Relaxed structures: Hf4RhCu

In Hf4RhCu, one Cu atom in 4 was replaced by Fe, Ag or Au. All runs used one cell of 24 atoms, in which the atoms and the lattice relaxed.

Hf4RhCu (P4/mmm), relaxed in HSE06:
{"group": "P4/mmm", "cell": {"a": 3.216, "c": 10.968}, "sites": [["Cu", "1d", 0.5, 0.5, 0.5], ["Hf", "2g", 0, 0, 0.3393], ["Hf", "2h", 0.5, 0.5, 0.1522], ["Rh", "1a", 0, 0, 0]]}

Hf4RhCu (P4/mmm), relaxed in HSE12:
{"group": "P4/mmm", "cell": {"a": 3.212, "c": 11.0}, "sites": [["Cu", "1d", 0.5, 0.5, 0.5], ["Hf", "2g", 0, 0, 0.3389], ["Hf", "2h", 0.5, 0.5, 0.1523], ["Rh", "1a", 0, 0, 0]]}

Fe substituting for Cu in Hf4RhCu (P4/mmm), 1 in 4, relaxed in r2SCAN:
{"group": "I4/mmm", "cell": {"a": 6.444, "c": 21.334}, "sites": [["Cu", "2a", 0, 0, 0], ["Cu", "4c", 0, 0.5, 0], ["Fe", "2b", 0, 0, 0.5], ["Hf", "4e", 0, 0, 0.1731], ["Hf", "4e", 0, 0, 0.328], ["Hf", "8g", 0, 0.5, 0.1725], ["Hf", "16m", 0.2461, 0.2461, 0.4232], ["Rh", "8f", 0.25, 0.25, 0.25]]}

Fe substituting for Cu in Hf4RhCu (P4/mmm), 1 in 4, relaxed in PBEsol:
{"group": "I4/mmm", "cell": {"a": 6.402, "c": 21.082}, "sites": [["Cu", "2a", 0, 0, 0], ["Cu", "4c", 0, 0.5, 0], ["Fe", "2b", 0, 0, 0.5], ["Hf", "4e", 0, 0, 0.1725], ["Hf", "4e", 0, 0, 0.3281], ["Hf", "8g", 0, 0.5, 0.1722], ["Hf", "16m", 0.2459, 0.2459, 0.4234], ["Rh", "8f", 0.25, 0.25, 0.25]]}

Fe substituting for Cu in Hf4RhCu (P4/mmm), 1 in 4, relaxed in HSE06:
{"group": "I4/mmm", "cell": {"a": 6.448, "c": 21.603}, "sites": [["Cu", "2a", 0, 0, 0], ["Cu", "4c", 0, 0.5, 0], ["Fe", "2b", 0, 0, 0.5], ["Hf", "4e", 0, 0, 0.1736], ["Hf", "4e", 0, 0, 0.3276], ["Hf", "8g", 0, 0.5, 0.173], ["Hf", "16m", 0.2456, 0.2456, 0.4219], ["Rh", "8f", 0.25, 0.25, 0.25]]}

Fe substituting for Cu in Hf4RhCu (P4/mmm), 1 in 4, relaxed in HSE12:
{"group": "I4/mmm", "cell": {"a": 6.44, "c": 21.697}, "sites": [["Cu", "2a", 0, 0, 0], ["Cu", "4c", 0, 0.5, 0], ["Fe", "2b", 0, 0, 0.5], ["Hf", "4e", 0, 0, 0.1736], ["Hf", "4e", 0, 0, 0.3276], ["Hf", "8g", 0, 0.5, 0.1731], ["Hf", "16m", 0.2457, 0.2457, 0.4214], ["Rh", "8f", 0.25, 0.25, 0.25]]}

Ag substituting for Cu in Hf4RhCu (P4/mmm), 1 in 4, relaxed in r2SCAN:
{"group": "I4/mmm", "cell": {"a": 6.44, "c": 21.853}, "sites": [["Ag", "2b", 0, 0, 0.5], ["Cu", "2a", 0, 0, 0], ["Cu", "4c", 0, 0.5, 0], ["Hf", "4e", 0, 0, 0.1751], ["Hf", "4e", 0, 0, 0.3266], ["Hf", "8g", 0, 0.5, 0.1741], ["Hf", "16m", 0.2461, 0.2461, 0.0808], ["Rh", "8f", 0.25, 0.25, 0.25]]}

Ag substituting for Cu in Hf4RhCu (P4/mmm), 1 in 4, relaxed in PBEsol:
{"group": "I4/mmm", "cell": {"a": 6.402, "c": 21.595}, "sites": [["Ag", "2b", 0, 0, 0.5], ["Cu", "2a", 0, 0, 0], ["Cu", "4c", 0, 0.5, 0], ["Hf", "4e", 0, 0, 0.175], ["Hf", "4e", 0, 0, 0.3269], ["Hf", "8g", 0, 0.5, 0.1739], ["Hf", "16m", 0.246, 0.246, 0.0805], ["Rh", "8f", 0.25, 0.25, 0.25]]}

Ag substituting for Cu in Hf4RhCu (P4/mmm), 1 in 4, relaxed in HSE06:
{"group": "I4/mmm", "cell": {"a": 6.447, "c": 22.109}, "sites": [["Ag", "2b", 0, 0, 0.5], ["Cu", "2a", 0, 0, 0], ["Cu", "4c", 0, 0.5, 0], ["Hf", "4e", 0, 0, 0.1754], ["Hf", "4e", 0, 0, 0.3259], ["Hf", "8g", 0, 0.5, 0.1747], ["Hf", "16m", 0.2467, 0.2467, 0.0822], ["Rh", "8f", 0.25, 0.25, 0.25]]}

Ag substituting for Cu in Hf4RhCu (P4/mmm), 1 in 4, relaxed in HSE12:
{"group": "I4/mmm", "cell": {"a": 6.441, "c": 22.167}, "sites": [["Ag", "2b", 0, 0, 0.5], ["Cu", "2a", 0, 0, 0], ["Cu", "4c", 0, 0.5, 0], ["Hf", "4e", 0, 0, 0.1754], ["Hf", "4e", 0, 0, 0.3259], ["Hf", "8g", 0, 0.5, 0.1747], ["Hf", "16m", 0.2469, 0.2469, 0.0824], ["Rh", "8f", 0.25, 0.25, 0.25]]}

Au substituting for Cu in Hf4RhCu (P4/mmm), 1 in 4, relaxed in r2SCAN:
{"group": "I4/mmm", "cell": {"a": 6.436, "c": 21.866}, "sites": [["Au", "2b", 0, 0, 0.5], ["Cu", "2a", 0, 0, 0], ["Cu", "4c", 0, 0.5, 0], ["Hf", "4e", 0, 0, 0.1749], ["Hf", "4e", 0, 0, 0.3263], ["Hf", "8g", 0, 0.5, 0.1739], ["Hf", "16m", 0.2465, 0.2465, 0.0806], ["Rh", "8f", 0.25, 0.25, 0.25]]}

Au substituting for Cu in Hf4RhCu (P4/mmm), 1 in 4, relaxed in PBEsol:
{"group": "I4/mmm", "cell": {"a": 6.4, "c": 21.598}, "sites": [["Au", "2b", 0, 0, 0.5], ["Cu", "2a", 0, 0, 0], ["Cu", "4c", 0, 0.5, 0], ["Hf", "4e", 0, 0, 0.1749], ["Hf", "4e", 0, 0, 0.3267], ["Hf", "8g", 0, 0.5, 0.1737], ["Hf", "16m", 0.2462, 0.2462, 0.0803], ["Rh", "8f", 0.25, 0.25, 0.25]]}

Au substituting for Cu in Hf4RhCu (P4/mmm), 1 in 4, relaxed in HSE06:
{"group": "I4/mmm", "cell": {"a": 6.445, "c": 22.099}, "sites": [["Au", "2b", 0, 0, 0.5], ["Cu", "2a", 0, 0, 0], ["Cu", "4c", 0, 0.5, 0], ["Hf", "4e", 0, 0, 0.1752], ["Hf", "4e", 0, 0, 0.3256], ["Hf", "8g", 0, 0.5, 0.1744], ["Hf", "16m", 0.2474, 0.2474, 0.0818], ["Rh", "8f", 0.25, 0.25, 0.25]]}

Au substituting for Cu in Hf4RhCu (P4/mmm), 1 in 4, relaxed in HSE12:
{"group": "I4/mmm", "cell": {"a": 6.435, "c": 22.174}, "sites": [["Au", "2b", 0, 0, 0.5], ["Cu", "2a", 0, 0, 0], ["Cu", "4c", 0, 0.5, 0], ["Hf", "4e", 0, 0, 0.1752], ["Hf", "4e", 0, 0, 0.3256], ["Hf", "8g", 0, 0.5, 0.1744], ["Hf", "16m", 0.2475, 0.2475, 0.082], ["Rh", "8f", 0.25, 0.25, 0.25]]}
